Crystal record: LiAg3C2O6 (P1)

This crystal was derived from Ag2CO3 (P21/m) by replacing 25% of the Ag by Li in an ordered pattern.

How was it computed?
We optimised the atoms and lattice with plane-wave PBEsol in VASP. We then ran the hybrid HSE06@PBE (GPAW) on the result. For comparison we relaxed it with the machine-learned potential SevenNet-0.

Computing times, on virtual CPUs of a shared server
Method | k-points | One run
PBEsol (VASP) | 9×3×6 | not given
HSE06@PBE (GPAW) | 5×2×3 | 3.7 min on 4 CPUs
SevenNet-0 | n/a | under 1 s on 1 CPU
One run is the wall time to compute the 12-atom cell from scratch, at fixed geometry with those k-points, plus any analysis of its bands, orbitals and charges, which differs between methods.

The HSE06@PBE k-mesh misses a band edge, which was reached by a step of 0.13 eV along the PBEsol bands. The formation energy's elemental references include diamond-cubic C.

Where are the atoms?
data_LiAg3C2O6
_symmetry_space_group_name_H-M 'P1'
_symmetry_Int_Tables_number 1
_cell_length_a 3.149
_cell_length_b 4.881
_cell_length_c 9.398
_cell_angle_alpha 87.93
_cell_angle_beta 87.96
_cell_angle_gamma 82.28
loop_
_atom_site_label
_atom_site_fract_x
_atom_site_fract_y
_atom_site_fract_z
C1 0.1658 0.7176 0.742
C2 0.8325 0.2736 0.2575
O1 0.7253 0.4077 0.1408
O2 0.2486 0.5553 0.6334
O3 0.9793 0.9666 0.7248
O4 0.0588 0.0272 0.2494
O5 0.7369 0.3683 0.3815
O6 0.2778 0.6103 0.8653
Li1 0.8069 0.2954 0.5862
Ag1 0.2407 0.8022 0.0657
Ag2 0.1915 0.7733 0.43
Ag3 0.7358 0.2026 0.9234

What does the calculation predict?
Method | Band gap (eV) | Formation energy (eV/atom) | Volume per atom (Å³) | Bulk modulus (GPa)
PBEsol | 0.91 | −1.053 | 11.91 | n/a
HSE06@PBE | 2.30 | n/a | n/a | n/a
SevenNet-0 | n/a | −1.058 | 13.06 | 33

In PBEsol the gap is indirect; the valence edge is mainly Ag d and O p.

What is known of its stability?
At 0 K, SevenNet-0 finds a vibration that is very soft or unstable.